Relaxed structures: In5NP4

A uniaxial stress strained In5NP4 along [0001]. Positive strain is tensile. Indices refer to the conventional cell of the ordered crystal (R3m). On the cubic axes of the simpler crystal in which N and P aren't told apart, [0001] is of the type <111>. The atoms and the rest of the lattice relaxed, so that the only stress is the imposed one.

In5NP4 (R3m), relaxed in HISS:
{"group": "R3m", "cell": {"a": 4.02, "c": 49.382}, "sites": [["In", "3a", 0, 0, 0.0029], ["In", "3a", 0, 0, 0.1968], ["In", "3a", 0, 0, 0.4058], ["In", "3a", 0, 0, 0.5998], ["In", "3a", 0, 0, 0.7937], ["N", "3a", 0, 0, 0.7501], ["P", "3a", 0, 0, 0.1457], ["P", "3a", 0, 0, 0.3547], ["P", "3a", 0, 0, 0.5487], ["P", "3a", 0, 0, 0.9518]]}

In5NP4 (R3m), -3% uniaxial strain along [0001], relaxed in r2SCAN:
{"group": "R3m", "cell": {"a": 4.088, "c": 48.274}, "sites": [["In", "3a", 0, 0, 0.206], ["In", "3a", 0, 0, 0.3996], ["In", "3a", 0, 0, 0.5936], ["In", "3a", 0, 0, 0.8028], ["In", "3a", 0, 0, 0.9965], ["N", "3a", 0, 0, 0.2506], ["P", "3a", 0, 0, 0.0486], ["P", "3a", 0, 0, 0.4517], ["P", "3a", 0, 0, 0.6458], ["P", "3a", 0, 0, 0.8548]]}

In5NP4 (R3m), -3% uniaxial strain along [0001], relaxed in PBEsol:
{"group": "R3m", "cell": {"a": 4.069, "c": 48.097}, "sites": [["In", "3a", 0, 0, 0.0035], ["In", "3a", 0, 0, 0.1972], ["In", "3a", 0, 0, 0.4065], ["In", "3a", 0, 0, 0.6004], ["In", "3a", 0, 0, 0.794], ["N", "3a", 0, 0, 0.7493], ["P", "3a", 0, 0, 0.1452], ["P", "3a", 0, 0, 0.3543], ["P", "3a", 0, 0, 0.5483], ["P", "3a", 0, 0, 0.9514]]}

In5NP4 (R3m), -3% uniaxial strain along [0001], relaxed in HISS:
{"group": "R3m", "cell": {"a": 4.052, "c": 47.906}, "sites": [["In", "3a", 0, 0, 0.2059], ["In", "3a", 0, 0, 0.3997], ["In", "3a", 0, 0, 0.5938], ["In", "3a", 0, 0, 0.8027], ["In", "3a", 0, 0, 0.9966], ["N", "3a", 0, 0, 0.2504], ["P", "3a", 0, 0, 0.0486], ["P", "3a", 0, 0, 0.4517], ["P", "3a", 0, 0, 0.6458], ["P", "3a", 0, 0, 0.8548]]}

In5NP4 (R3m), -1.5% uniaxial strain along [0001], relaxed in r2SCAN:
{"group": "R3m", "cell": {"a": 4.071, "c": 49.021}, "sites": [["In", "3a", 0, 0, 0.0032], ["In", "3a", 0, 0, 0.197], ["In", "3a", 0, 0, 0.4062], ["In", "3a", 0, 0, 0.6001], ["In", "3a", 0, 0, 0.7938], ["N", "3a", 0, 0, 0.7497], ["P", "3a", 0, 0, 0.1455], ["P", "3a", 0, 0, 0.3545], ["P", "3a", 0, 0, 0.5485], ["P", "3a", 0, 0, 0.9516]]}

In5NP4 (R3m), -1.5% uniaxial strain along [0001], relaxed in PBEsol:
{"group": "R3m", "cell": {"a": 4.052, "c": 48.841}, "sites": [["In", "3a", 0, 0, 0.2062], ["In", "3a", 0, 0, 0.3999], ["In", "3a", 0, 0, 0.5937], ["In", "3a", 0, 0, 0.8031], ["In", "3a", 0, 0, 0.9968], ["N", "3a", 0, 0, 0.2504], ["P", "3a", 0, 0, 0.0484], ["P", "3a", 0, 0, 0.4514], ["P", "3a", 0, 0, 0.6455], ["P", "3a", 0, 0, 0.8545]]}

In5NP4 (R3m), -1.5% uniaxial strain along [0001], relaxed in HISS:
{"group": "R3m", "cell": {"a": 4.036, "c": 48.647}, "sites": [["In", "3a", 0, 0, 0.0031], ["In", "3a", 0, 0, 0.197], ["In", "3a", 0, 0, 0.406], ["In", "3a", 0, 0, 0.6001], ["In", "3a", 0, 0, 0.7939], ["N", "3a", 0, 0, 0.7499], ["P", "3a", 0, 0, 0.1455], ["P", "3a", 0, 0, 0.3545], ["P", "3a", 0, 0, 0.5485], ["P", "3a", 0, 0, 0.9516]]}

In5NP4 (R3m), +1.5% uniaxial strain along [0001], relaxed in r2SCAN:
{"group": "R3m", "cell": {"a": 4.041, "c": 50.514}, "sites": [["In", "3a", 0, 0, 0.0027], ["In", "3a", 0, 0, 0.1965], ["In", "3a", 0, 0, 0.4058], ["In", "3a", 0, 0, 0.5996], ["In", "3a", 0, 0, 0.7934], ["N", "3a", 0, 0, 0.7503], ["P", "3a", 0, 0, 0.1459], ["P", "3a", 0, 0, 0.3548], ["P", "3a", 0, 0, 0.5489], ["P", "3a", 0, 0, 0.9519]]}

In5NP4 (R3m), +1.5% uniaxial strain along [0001], relaxed in PBEsol:
{"group": "R3m", "cell": {"a": 4.02, "c": 50.329}, "sites": [["In", "3a", 0, 0, 0.0027], ["In", "3a", 0, 0, 0.1965], ["In", "3a", 0, 0, 0.4059], ["In", "3a", 0, 0, 0.5996], ["In", "3a", 0, 0, 0.7934], ["N", "3a", 0, 0, 0.7502], ["P", "3a", 0, 0, 0.146], ["P", "3a", 0, 0, 0.3549], ["P", "3a", 0, 0, 0.549], ["P", "3a", 0, 0, 0.952]]}

In5NP4 (R3m), +1.5% uniaxial strain along [0001], relaxed in HISS:
{"group": "R3m", "cell": {"a": 4.006, "c": 50.128}, "sites": [["In", "3a", 0, 0, 0.0027], ["In", "3a", 0, 0, 0.1966], ["In", "3a", 0, 0, 0.4056], ["In", "3a", 0, 0, 0.5996], ["In", "3a", 0, 0, 0.7935], ["N", "3a", 0, 0, 0.7504], ["P", "3a", 0, 0, 0.1459], ["P", "3a", 0, 0, 0.3549], ["P", "3a", 0, 0, 0.5489], ["P", "3a", 0, 0, 0.952]]}

In5NP4 (R3m), +3% uniaxial strain along [0001], relaxed in r2SCAN:
{"group": "R3m", "cell": {"a": 4.027, "c": 51.26}, "sites": [["In", "3a", 0, 0, 0.2067], ["In", "3a", 0, 0, 0.4006], ["In", "3a", 0, 0, 0.5943], ["In", "3a", 0, 0, 0.8037], ["In", "3a", 0, 0, 0.9975], ["N", "3a", 0, 0, 0.2495], ["P", "3a", 0, 0, 0.0479], ["P", "3a", 0, 0, 0.4509], ["P", "3a", 0, 0, 0.645], ["P", "3a", 0, 0, 0.8539]]}

In5NP4 (R3m), +3% uniaxial strain along [0001], relaxed in PBEsol:
{"group": "R3m", "cell": {"a": 4.006, "c": 51.072}, "sites": [["In", "3a", 0, 0, 0.0025], ["In", "3a", 0, 0, 0.1963], ["In", "3a", 0, 0, 0.4058], ["In", "3a", 0, 0, 0.5994], ["In", "3a", 0, 0, 0.7932], ["N", "3a", 0, 0, 0.7504], ["P", "3a", 0, 0, 0.1461], ["P", "3a", 0, 0, 0.355], ["P", "3a", 0, 0, 0.5491], ["P", "3a", 0, 0, 0.9521]]}

In5NP4 (R3m), +3% uniaxial strain along [0001], relaxed in HISS:
{"group": "R3m", "cell": {"a": 3.994, "c": 50.869}, "sites": [["In", "3a", 0, 0, 0.0025], ["In", "3a", 0, 0, 0.1965], ["In", "3a", 0, 0, 0.4054], ["In", "3a", 0, 0, 0.5995], ["In", "3a", 0, 0, 0.7935], ["N", "3a", 0, 0, 0.7506], ["P", "3a", 0, 0, 0.146], ["P", "3a", 0, 0, 0.355], ["P", "3a", 0, 0, 0.549], ["P", "3a", 0, 0, 0.9521]]}

In5NP4 (R3m), +3% uniaxial strain along [0001], other dimensions held, relaxed in r2SCAN:
{"group": "R3m", "cell": {"a": 4.056, "c": 51.26}, "sites": [["In", "3a", 0, 0, 0.0026], ["In", "3a", 0, 0, 0.1964], ["In", "3a", 0, 0, 0.4058], ["In", "3a", 0, 0, 0.5995], ["In", "3a", 0, 0, 0.7934], ["N", "3a", 0, 0, 0.7506], ["P", "3a", 0, 0, 0.146], ["P", "3a", 0, 0, 0.3549], ["P", "3a", 0, 0, 0.549], ["P", "3a", 0, 0, 0.952]]}

In5NP4 (R3m), +3% uniaxial strain along [0001], other dimensions held, relaxed in PBEsol:
{"group": "R3m", "cell": {"a": 4.036, "c": 51.072}, "sites": [["In", "3a", 0, 0, 0.2067], ["In", "3a", 0, 0, 0.4005], ["In", "3a", 0, 0, 0.5942], ["In", "3a", 0, 0, 0.8036], ["In", "3a", 0, 0, 0.9975], ["N", "3a", 0, 0, 0.2495], ["P", "3a", 0, 0, 0.048], ["P", "3a", 0, 0, 0.451], ["P", "3a", 0, 0, 0.6451], ["P", "3a", 0, 0, 0.8539]]}

In5NP4 (R3m), +3% uniaxial strain along [0001], other dimensions held, relaxed in HISS:
{"group": "R3m", "cell": {"a": 4.02, "c": 50.869}, "sites": [["In", "3a", 0, 0, 0.0025], ["In", "3a", 0, 0, 0.1965], ["In", "3a", 0, 0, 0.4055], ["In", "3a", 0, 0, 0.5995], ["In", "3a", 0, 0, 0.7936], ["N", "3a", 0, 0, 0.7507], ["P", "3a", 0, 0, 0.1459], ["P", "3a", 0, 0, 0.3549], ["P", "3a", 0, 0, 0.5489], ["P", "3a", 0, 0, 0.952]]}
